Crystal record: SrLa2TiO6 (R-3)

This crystal was built from CaLa2TiO6 (R-3) by replacing Ca by Sr.

Method
HSE06: hybrid DFT (our DFT code), gave the structure
r2SCAN: meta-GGA DFT (our DFT code), relaxed for itself
PBEsol+U: plane-wave DFT (VASP; U = 3 eV on Ti d), at the HSE06 geometry

Computing times, on virtual CPUs of a shared AMD EPYC server
Method | k-points | One run
HSE06 (our DFT code) | 6×6×6 | 64 s on 4 CPUs
HSE06 (VASP) | 3×3×3 | not given
r2SCAN (our DFT code) | 6×6×6 | 25 s on 1 CPU
PBEsol+U (VASP) | 6×6×6 | not given
r2SCAN+rVV10 (our DFT code) | 6×6×6 | 26 s on 1 CPU
r2SCANh (our DFT code) | 3×3×3 | 41 s on 1 CPU
G0W0@PBE (VASP) | 4×4×4 | not given
evGW0@r2SCAN (VASP) | 2×2×2 | not given
One run is the wall time to compute the 10-atom cell from scratch, at fixed geometry with those k-points, plus any analysis of its bands, orbitals and charges, which differs between methods. Semilocal runs correct the energies, forces and stresses of HSE06 (VASP) and r2SCANh (our DFT code) for a coarse k-mesh, and a single run's time leaves them out.

For the thermal conductivity, force constants were fitted to randomly displaced supercells, with k-meshes of their own, for the phonons' Boltzmann equation with three-phonon, four-phonon and isotope scattering. The crystal is perfect, ordered and at its 0 K volume, and conduction and scattering by electrons are left out. With r2SCAN or PBEsol, half of about 90 measured crystals came within a fifth and nine in ten within a factor of 2, not counting the softest and most anharmonic, for which no value is given. Heat that tunnels between modes is added, by Wigner's formula. Where vibrations are sensitive to thermal motion, as here, PBEsol has typically come out a sixth too low.

Structure
Trigonal, R-3 (No. 148, hexagonal axes), with a = 6.021 Å, c = 13.992 Å
O 18f (0.0588, 0.4163, 0.2508)
Sr 3a (0, 0, 0)
Ti 3b (0, 0, 1/2)
La 6c (0, 0, 0.2708)

Stability
At 0 K, PBEsol in our DFT code finds no imaginary vibration at the zone centre.

Properties
Property | HSE06 | r2SCAN | PBEsol+U
Band gap (eV) | 4.81 | 3.57 | 3.42
Formation energy (eV/atom) | −3.299 | −3.464 | n/a
Volume per atom (Å³) | 14.64 | 14.67 | n/a
Mean lattice thermal conductivity at 300 K (W/(m K)) | n/a | 2.13 | n/a

In HSE06 the gap is indirect. The self-consistent evGW0@r2SCAN in the program VASP gives a band gap of 5.64 eV.